Crystal record: SrCaGe (P4/nmm)

The starting structure is a calculated one from the Alexandria database (agm005677128).

We optimised the atoms and lattice with plane-wave r2SCAN in our DFT code, keeping the symmetry. We then ran G0W0@r2SCAN (VASP) on the result. For comparison we relaxed it with PBEsol (our DFT code) and the machine-learned potential MACE-MPA-0.

Computing times, on virtual CPUs of a shared AMD EPYC server
Method | k-points | One run
r2SCAN (our DFT code) | 5×5×3 | 24 s on 1 CPU
r2SCAN (VASP) | 5×5×3 | not given
PBEsol (our DFT code) | 5×5×3 | 14 s on 1 CPU
LAK (VASP) | 5×5×3 | not given
TASK (VASP) | 5×5×3 | not given
HISS (our DFT code) | 3×3×2 | 37 s on 1 CPU
HSE06 (our DFT code) | 3×3×2 | 34 s on 1 CPU
G0W0@r2SCAN (VASP) | 4×4×3 | not given
MACE-MPA-0 | n/a | under 1 s on 1 CPU
One run is the wall time to compute the 6-atom cell from scratch, at fixed geometry with those k-points, plus any analysis of its bands, orbitals and charges, which differs between methods.

The G0W0@r2SCAN gap is rough, as its basis and k-mesh aren't fully converged.

The crystal is tetragonal, P4/nmm (No. 129, origin choice 1), with a = 4.955 Å, c = 7.720 Å. Its sites are Ca 2a (0, 0, 0); Ge 2c (0, 1/2, 0.227); Sr 2c (1/2, 0, 0.367).

At 0 K, PBEsol finds no imaginary vibration at the zone centre.

Property | Method and value
Band gap (eV) | r2SCAN gives 0.68, G0W0@r2SCAN gives 0.98, PBEsol gives 0.31
Formation energy (eV/atom) | r2SCAN gives −0.680, PBEsol gives −0.589, MACE-MPA-0 gives −0.571
Volume per atom (Å³) | r2SCAN gives 31.60, PBEsol gives 30.64, MACE-MPA-0 gives 31.79
Bulk modulus (GPa) | PBEsol gives 33, MACE-MPA-0 gives 38
Harmonic-mean electron mass (m_e) | r2SCAN gives 0.366, PBEsol gives 0.332
Harmonic-mean hole mass (m_e) | r2SCAN gives 0.43, PBEsol gives 0.28
Shear modulus (GPa) | PBEsol gives 20, MACE-MPA-0 gives 22

In r2SCAN the gap is indirect; the valence edge is mainly Ge p. TASK in the program VASP disagrees on the band gap, giving 1.30 eV.

A sample of this composition has been made, with a cell that fits Pnma (Liu et al., 2006).